Relaxed structures: Li2TaNbO6

One point defect at a time was put into Li2TaNbO6: Li vacancy (site 1 of 2); Nb-on-Li antisite (site 1 of 2). The perfect cell has 40 atoms. Its lattice was held, and the atoms relaxed.

A neutral Nb-on-Li antisite (site 1 of 2) in Li2TaNbO6 (R3), 40-atom cell, spin-polarized, relaxed in PBE (VASP):
{"group": "R3", "cell": {"a": 10.377, "c": 13.96}, "sites": [["Li", "3a", 0, 0, 0.7851], ["Li", "9b", 0.0068, 0.5028, 0.7799], ["Li", "9b", 0.1684, 0.8309, 0.6136], ["Nb", "3a", 0, 0, 0.3068], ["Nb", "3a", 0, 0, 0.495], ["Nb", "9b", 0.0045, 0.5067, 0.497], ["O", "9b", 0.0026, 0.3146, 0.7368], ["O", "9b", 0.0039, 0.1827, 0.237], ["O", "9b", 0.0061, 0.8189, 0.7363], ["O", "9b", 0.0065, 0.6905, 0.2344], ["O", "9b", 0.0142, 0.8448, 0.4014], ["O", "9b", 0.0205, 0.1633, 0.9032], ["O", "9b", 0.172, 0.1467, 0.0688], ["O", "9b", 0.1722, 0.0208, 0.5692], ["Ta", "3a", 0, 0, 0.999], ["Ta", "9b", 0.1689, 0.3445, 0.329]]}
